Computed properties of SrY2B2O7 (R32)

SrY2B2O7 was modelled from SrAl2B2O7 (R32) by replacing Al by Ti, then replacing Ti by Y.

Method
PBEsol: plane-wave DFT (VASP), gave the structure
SevenNet-0: machine-learned potential, relaxed for itself
revTPSS: meta-GGA DFT (VASP), at the PBEsol geometry

Computing times, on virtual CPUs of a shared server
Method | k-points | One run
PBEsol (VASP) | 7×7×7 | 2.3 min on 2 CPUs
revTPSS (VASP) | 7×7×7 | 7.5 min on 2 CPUs
SevenNet-0 | n/a | under 1 s on 1 CPU
One run is the wall time to compute the 12-atom cell from scratch, at fixed geometry with those k-points, plus any analysis of its bands, orbitals and charges, which differs between methods.

A machine-learned potential finds that this structure, once disturbed, distorts and gains at least 53 meV per atom.

Structure
{"space_group": "R32 (No. 155, hexagonal axes)", "abc_angstrom": [5.23, 5.23, 27.416], "angles": [90, 90, 120], "sites": [["B", "6c", 0, 0, 0.2743], ["O", "18f", 0.3991, 0.0717, 0.0589], ["O", "3b", 0, 0, 0.5], ["Y", "6c", 0, 0, 0.4259], ["Sr", "3a", 0, 0, 0]]}

Sr has 6 O at 2.51 Å; Y has 4 O at 2.03 to 2.18 Å; B has 3 O at 1.38 Å.

Properties
Band gap (eV): PBEsol gives 3.87, revTPSS gives 4.21
Formation energy (eV/atom): PBEsol gives −3.013, SevenNet-0 gives −2.979
Volume per atom (Å³): PBEsol gives 18.04, SevenNet-0 gives 18.74
Bulk modulus (GPa): SevenNet-0 gives 61
Harmonic-mean electron mass (m_e): PBEsol gives 0.573
Harmonic-mean hole mass (m_e): PBEsol gives 3.69

In PBEsol the gap is indirect; the valence edge is mainly O p; the conduction edge is mainly O s and Y s.

Stability
At 0 K, SevenNet-0 finds it unstable, with imaginary vibration in a supercell of 48 atoms (down to 68i cm⁻¹).